Crystal record: Na2ZrTeO6 (R-3)

The starting structure is a calculated one, made by putting other elements into a structure from the Materials Project or the Crystallography Open Database and relaxing it with the learned potential PET-OMat.

Method
The geometry is from PBEsol (VASP, 520 eV cutoff) under symmetry constraints. Values from the hybrid HSE06 (VASP) and the machine-learned potential MACE-MPA-0 follow a separate relaxation.

Computing times, on virtual CPUs of a shared AMD EPYC server
Method | k-points | One run
PBEsol (VASP) | 6×6×6 | not given
r2SCAN (GPAW) | 6×6×6 | 6.4 min on 8 CPUs
HSEsol (VASP) | 3×3×3 | not given
HSE06 (VASP) | 3×3×3 | not given
RPA@r2SCAN (VASP) | n/a | not given
MACE-MPA-0 | n/a | under 1 s on 1 CPU
One run is the wall time to compute the 10-atom cell from scratch, at fixed geometry with those k-points, plus any analysis of its bands, orbitals and charges, which differs between methods. Semilocal runs correct the energies, forces and stresses of HSE06 (VASP) for a coarse k-mesh, and a single run's time leaves them out. The RPA's time for a cell covers about twenty starts of its program, on the primitive cell and several k-meshes, which count as one run.

Spin-orbit coupling is left out of the properties listed below, though the crystal holds Te. The HSE06 k-mesh is coarse, which can put its gap about 0.05 eV off.

Structure
data_Na2ZrTeO6
_symmetry_space_group_name_H-M 'R-3'
_symmetry_Int_Tables_number 148
_cell_length_a 5.535
_cell_length_b 5.535
_cell_length_c 13.657
_cell_angle_alpha 90
_cell_angle_beta 90
_cell_angle_gamma 120
loop_
_atom_site_label
_atom_site_fract_x
_atom_site_fract_y
_atom_site_fract_z
O1 0.2446 0.3476 0.0857
Na1 0 0 0.2518
Zr1 0 0 0
Te1 0 0 0.5

Na has 3 O at 2.38 Å; Zr has 6 O at 2.07 Å; Te has 6 O at 1.93 Å.

Properties
Property | PBEsol | HSE06 | MACE-MPA-0
Band gap (eV) | 2.69 | 4.72 | n/a
Formation energy (eV/atom) | −2.142 | −2.155 | n/a
Volume per atom (Å³) | 12.08 | 11.95 | 12.53
Mean static permittivity | 26.2 | n/a | n/a
Bulk modulus (GPa) | 137 | n/a | 116
Harmonic-mean electron mass (m_e) | 0.519 | n/a | n/a

In PBEsol the gap is indirect; the valence edge is mainly O p; the conduction edge is mainly O p, Zr d and Te s. SCAN+rVV10 in the program VASP has no result, as its relaxation didn't settle in 14 steps.

Stability
At 0 K, PBEsol finds no imaginary vibration at the zone centre. The RPA's numerical error is about 5 meV per atom in a crystal with a clear gap and 15 in one without, or at times three times that, so it doesn't resolve smaller differences. In RPA@r2SCAN (VASP), at the PBEsol geometry and so with some strain energy, this crystal's formation energy from the elements is −2.270 eV/atom.